Crystal record: SrCaSTe (R3m)

The starting structure is that of SrS (Fm-3m), with half of the S replaced by Te and half of the Sr replaced by Ca in one ordered arrangement.

We optimised the atoms and lattice with plane-wave PBE in GPAW, keeping the symmetry. We then ran the hybrid HSE06@PBE (GPAW) on the result. For comparison we relaxed it with the machine-learned potential MACE-MPA-0 and rVV10 (VASP).

Computing times, on virtual CPUs of a shared server
Method | k-points | One run
PBE (GPAW) | 8×8×8 | 2.9 min on 2 CPUs
rVV10 (VASP) | 8×8×8 | not given
revTPSS (VASP) | 8×8×8 | not given
HSE06@PBE (GPAW) | 5×5×5 | 7.1 min on 2 CPUs
MACE-MPA-0 | n/a | under 1 s on 1 CPU
One run is the wall time to compute the 4-atom cell from scratch, at fixed geometry with those k-points, plus any analysis of its bands, orbitals and charges, which differs between methods.

The HSE06@PBE k-mesh misses a band edge, which was reached by a step of 0.26 eV along the PBE bands. Spin-orbit coupling is left out of the properties listed below, though the crystal holds Te. The formation energy's elemental references include the S8 molecule.

Trigonal, R3m (No. 160, hexagonal axes), with a = 4.384 Å, c = 21.717 Å
S 3a (0, 0, 0.2537)
Ca 3a (0, 0, 0.9924)
Sr 3a (0, 0, 0.5085)
Te 3a (0, 0, 0.7454)

Sr has 3 S at 3.05 and 3 Te at 3.28 Å; Ca has 3 S at 2.98 and 3 Te at 3.15 Å.

At 0 K, PBE finds no imaginary vibration at the zone centre.

Property | Method and value
Band gap (eV) | PBE gives 1.58, HSE06@PBE gives 2.43, rVV10 gives 1.44
Formation energy (eV/atom) | PBE gives −1.876, MACE-MPA-0 gives −1.894, rVV10 gives −1.979
Volume per atom (Å³) | PBE gives 30.13, MACE-MPA-0 gives 30.15, rVV10 gives 30.08
Bulk modulus (GPa) | MACE-MPA-0 gives 41
Harmonic-mean electron mass (m_e) | PBE gives 0.402, rVV10 gives 0.394
Harmonic-mean hole mass (m_e) | PBE gives 0.42, rVV10 gives 0.41
Highest TO phonon at Γ (cm⁻¹) | PBE gives 210, MACE-MPA-0 gives 192

In PBE the gap is indirect; the valence edge is mainly Te p; the conduction edge is mainly Sr d and Ca d.